Computed properties of TiHf3Se2Te6 (P3m1)

TiHf3Se2Te6 was built from WMo3Se2Te6 (P3m1; itself made from MoTe2 by substitution) by replacing Mo by Hf, then replacing W by Ti.

Method
We optimised the atoms and lattice with plane-wave rev-vdW-DF2 in Quantum ESPRESSO, keeping the symmetry.

Computing times, on virtual CPUs of a shared server
Method | k-points | One run
rev-vdW-DF2 (Quantum ESPRESSO) | 10×10×1 | 5.5 min on 8 CPUs
r2SCAN+rVV10 (VASP) | 10×10×1 | not given
HSEsol (VASP) | 5×5×1 | not given
One run is the wall time to compute the 12-atom cell from scratch, at fixed geometry with those k-points, plus any analysis of its bands, orbitals and charges, which differs between methods.

Structure
The crystal is trigonal (P3m1). Its primitive cell in fractional coordinates:
a, b, c = 3.798, 3.798, 27.068 Å; α, β, γ = 90°, 90°, 120°
Se 0.3333 0.6667 0.6897
Se 0 0 0.8018
Hf 0.3333 0.6667 0.8594
Hf 0.3333 0.6667 0.3816
Hf 0 0 0.1219
Te 0 0 0.9305
Te 0.3333 0.6667 0.5698
Te 0.3333 0.6667 0.191
Te 0 0 0.4505
Te 0 0 0.3127
Te 0.3333 0.6667 0.053
Ti 0 0 0.6381

Ti has 3 Se at 2.60 and 3 Te at 2.87 Å.

Properties
Property | rev-vdW-DF2
Formation energy (eV/atom) | −0.765
Volume per atom (Å³) | 28.18

It has no band gap in rev-vdW-DF2.